Crystal record: YSc2P3 (I4/mmm)

This crystal was modelled from YSc2Sb3 (I4/mmm) by replacing Sb by P.

The geometry is from PBEsol (VASP, 450 eV cutoff) under symmetry constraints. Single-point runs followed with the hybrid HSE06 (VASP). Values from the machine-learned potential PET-OMAD-S follow a separate relaxation.

Computing times, on virtual CPUs of a shared Intel Xeon server
Method | k-points | One run
PBEsol (VASP) | 10×10×10 | 2.1 min on 1 CPU
r2SCAN (VASP) | 10×10×10 | 2.8 min on 2 CPUs
HSE06 (VASP) | 8×8×8 | 23 min on 16 CPUs
PET-OMAD-S | n/a | under 1 s on 1 CPU
One run is the wall time to compute the 6-atom cell from scratch, at fixed geometry with those k-points, plus any analysis of its bands, orbitals and charges, which differs between methods. HSE06 (VASP) takes its exact exchange from every second k-point along each axis.

The formation energy's elemental references include orthorhombic P. HSE06 tends to make a metal's bands too wide and its moments too large, so a GGA is often nearer to measurement. The density of states is a broadened average over interpolated bands, and can be 20% or more from the value at the Fermi level itself.

The crystal is tetragonal (I4/mmm). Its primitive cell in JSON:
{"lattice_angstrom": [[0.0, -3.8132, 0.0], [-3.8132, 0.0, 0.0], [1.9066, -1.9066, -8.0446]], "species": ["Sc", "Sc", "Y", "P", "P", "P"], "fractional": [[0.3327, 0.6673, 0.3345], [0.6673, 0.3327, 0.6655], [0.0, 0.0, 0.0], [0.5, 0.5, 0.0], [0.1709, 0.8291, 0.6582], [0.8291, 0.1709, 0.3418]]}

Property | Method and value
Formation energy (eV/atom) | PBEsol gives −1.551, PET-OMAD-S gives −1.560
Volume per atom (Å³) | PBEsol gives 19.50, PET-OMAD-S gives 19.50
Bulk modulus (GPa) | PBEsol gives 98, PET-OMAD-S gives 99
Density of states at E_F (states/eV per atom) | PBEsol gives 0.13, HSE06 gives 0.06
Shear modulus (GPa) | PBEsol gives 63, PET-OMAD-S gives 59
Debye temperature from elasticity (K) | PBEsol gives 496, PET-OMAD-S gives 479

It has no band gap in PBEsol, and the states at the Fermi level are mainly Sc d and P p. It has none in HSE06 either.

At 0 K, PBEsol finds no imaginary vibration at the zone centre.